Computed properties of Fe6GaGe (Fm-3m)

Fe6GaGe was built from Fe3Ge (Pm-3m) by replacing 50% of the Ge by Ga in an ordered pattern.

How was it computed?
VASP relaxed the cell in r2SCAN, with PBE PAW potentials (Fe, Ga_d, Ge_d), a 500 eV cutoff, Gaussian smearing of 0.1 eV. That geometry also served for PBEsol+SOC (VASP). A copy was also relaxed with PBEsol (GPAW).

Computing times, on virtual CPUs of a shared Intel Xeon server
Method | k-points | One run
r2SCAN (VASP) | 10×10×10 | not given
PBEsol (GPAW) | 10×10×10 | 2 min on 4 CPUs
PBEsol+SOC (VASP) | 10×10×10 | not given
LAK (VASP) | 10×10×10 | not given
r2SCAN-L (VASP) | 10×10×10 | not given
PBEsol+DMFT (w2dynamics) | 14×14×14 | not given
One run is the wall time to compute the 8-atom cell from scratch, at fixed geometry with those k-points, plus any analysis of its bands, orbitals and charges, which differs between methods. DMFT's k-points and times are for primitive cells, which can have fewer atoms, and one run covers its bands and all the iterations of its loop.

r2SCAN tends to overstate a metal's moments. The density of states is a broadened average over interpolated bands, and can be 20% or more from the value at the Fermi level itself. Bulk Fe6GaGe was computed with parallel spins. At its relaxed geometry under PBEsol, one antiparallel start ends about 210 meV per magnetic atom higher, and no other order was tried.

Where are the atoms?
{"space_group": "Fm-3m (No. 225)", "abc_angstrom": [7.295, 7.295, 7.295], "angles": [90, 90, 90], "sites": [["Fe", "24d", 0, 0.25, 0.25], ["Ga", "4a", 0, 0, 0], ["Ge", "4b", 0, 0, 0.5]]}

What does the calculation predict?
Formation energy (eV/atom): r2SCAN gives −0.113, PBEsol gives −0.141
Spin moment per atom (μB): r2SCAN gives 1.86, PBEsol gives 1.67, PBEsol+SOC gives 1.68
Volume per atom (Å³): r2SCAN gives 12.13, PBEsol gives 11.75
Bulk modulus (GPa): r2SCAN gives 159, PBEsol gives 206
Density of states within 0.4 eV of E_F (states/eV per atom): r2SCAN gives 0.46, PBEsol gives 0.68, PBEsol+SOC gives 0.69
Shear modulus (GPa): r2SCAN gives 69, PBEsol gives 84

It has no band gap in r2SCAN, and the states at the Fermi level are mainly Fe d. Dynamical mean-field theory (PBEsol+DMFT in w2dynamics; U = 6.6 eV and J = 0.82 eV on Fe d) describes the paramagnet at 600 K. Such results depend on U and J. The paramagnet is a bad metal, in which d electrons of Fe scatter too strongly to form quasiparticles, so it has no mass enhancement. It has unscreened d moments of up to 1.7 μB.

What is known of its stability?
At 0 K, PBEsol finds no imaginary vibration at the zone centre.